Relaxed structures: Mo2GeSi3

The amount of In in Mo2GeSi3 was varied, by putting it in place of one Si atom (next to 3 Ge, 5 Mo and 2 Si) in cells of 36, 24 and 12 atoms. In each cell the atoms and the lattice relaxed.

Mo2GeSi3 (Amm2), relaxed in PBEsol (VASP):
{"group": "Amm2", "cell": {"a": 4.552, "b": 4.555, "c": 7.914}, "sites": [["Ge", "2b", 0.5, 0, 0.1658], ["Mo", "2a", 0, 0, 0.9964], ["Mo", "2b", 0.5, 0, 0.5005], ["Si", "2a", 0, 0, 0.3381], ["Si", "2a", 0, 0, 0.664], ["Si", "2b", 0.5, 0, 0.8352]]}

In substituting for Si (next to 3 Ge, 5 Mo and 2 Si) in Mo2GeSi3 (Amm2), 5.56% In, relaxed in PBEsol (VASP):
{"group": "Imm2", "cell": {"a": 9.144, "b": 13.717, "c": 7.991}, "sites": [["Ge", "2a", 0, 0, 0.0855], ["Ge", "2b", 0, 0.5, 0.5817], ["Ge", "4d", 0, 0.1706, 0.5879], ["Ge", "4d", 0, 0.3339, 0.0822], ["In", "2a", 0, 0, 0.4219], ["Mo", "2a", 0, 0, 0.7618], ["Mo", "2b", 0, 0.5, 0.2499], ["Mo", "4c", 0.2417, 0.5, 0.7475], ["Mo", "4d", 0, 0.1722, 0.2441], ["Mo", "4d", 0, 0.3334, 0.7495], ["Mo", "8e", 0.2498, 0.3334, 0.2536], ["Si", "2b", 0, 0.5, 0.9136], ["Si", "4c", 0.2439, 0.5, 0.0907], ["Si", "4c", 0.2493, 0, 0.9138], ["Si", "4d", 0, 0.167, 0.9158], ["Si", "4d", 0, 0.334, 0.4139], ["Si", "8e", 0.2488, 0.1658, 0.4103], ["Si", "8e", 0.2499, 0.3329, 0.5848]]}

In substituting for Si (next to 3 Ge, 5 Mo and 2 Si) in Mo2GeSi3 (Amm2), 8.33% In, relaxed in PBEsol (VASP):
24
Lattice="-4.5812 4.5826 0 4.5812 4.5826 0 0 0 -8.0299" pbc="T T T"
Mo 2.291 2.354 -7.979
Mo 0.065 4.583 -8.006
Mo 4.516 4.583 -8.006
Mo 2.291 6.812 -7.979
Si 0 2.291 -6.699
Ge -2.291 4.583 -6.709
Ge 2.291 4.583 -6.662
Si 0 6.874 -6.699
Si -2.291 2.301 -5.347
Si -4.574 4.583 -5.327
Si -0.007 4.583 -5.327
Si -2.291 6.864 -5.347
Mo -2.291 4.583 -4.106
Mo 0 2.291 -4.045
Mo 2.291 4.583 -4.016
Mo 0 6.874 -4.045
Ge 2.291 2.341 -2.711
Si 0.052 4.583 -2.735
Si 4.53 4.583 -2.735
Ge 2.291 6.824 -2.711
In -2.291 4.583 -1.381
Si 0 2.291 -1.274
Si 2.291 4.583 -1.299
Si 0 6.874 -1.274

In substituting for Si (next to 3 Ge, 5 Mo and 2 Si) in Mo2GeSi3 (Amm2), 16.7% In, relaxed in PBEsol (VASP):
12
Lattice="0 -4.6004 0 4.6135 -2.3002 4.0777 -4.6135 2.3002 4.0777" pbc="T T T"
Si 0.052 -2.3 1.316
In -2.307 -2.3 2.68
Si 2.307 -2.3 2.729
Si -0.021 0 2.773
Mo 2.307 -4.6 3.991
Mo 0.064 -2.3 4.1
Mo 4.55 -2.3 4.1
Mo -2.307 0 4.188
Ge -2.307 -2.3 5.448
Ge 2.307 -2.3 5.364
Si -0.052 0 5.393
Si 0.021 -2.3 6.851

In substituting for Si (next to 3 Ge, 5 Mo and 2 Si) in Mo2GeSi3 (Amm2), 16.7% In, relaxed in r2SCAN (VASP):
12
Lattice="0 -4.6241 0 4.638 -2.312 4.0837 -4.638 2.312 4.0837" pbc="T T T"
Si 0.055 -2.312 1.314
In -2.319 -2.312 2.681
Si 2.319 -2.312 2.733
Si -0.024 0 2.784
Mo 2.319 -4.624 3.993
Mo 0.066 -2.312 4.106
Mo 4.572 -2.312 4.106
Mo -2.319 0 4.198
Ge 2.319 -2.312 5.366
Si -0.055 0 5.398
Ge -2.319 -2.312 5.457
Si 0.024 -2.312 6.868
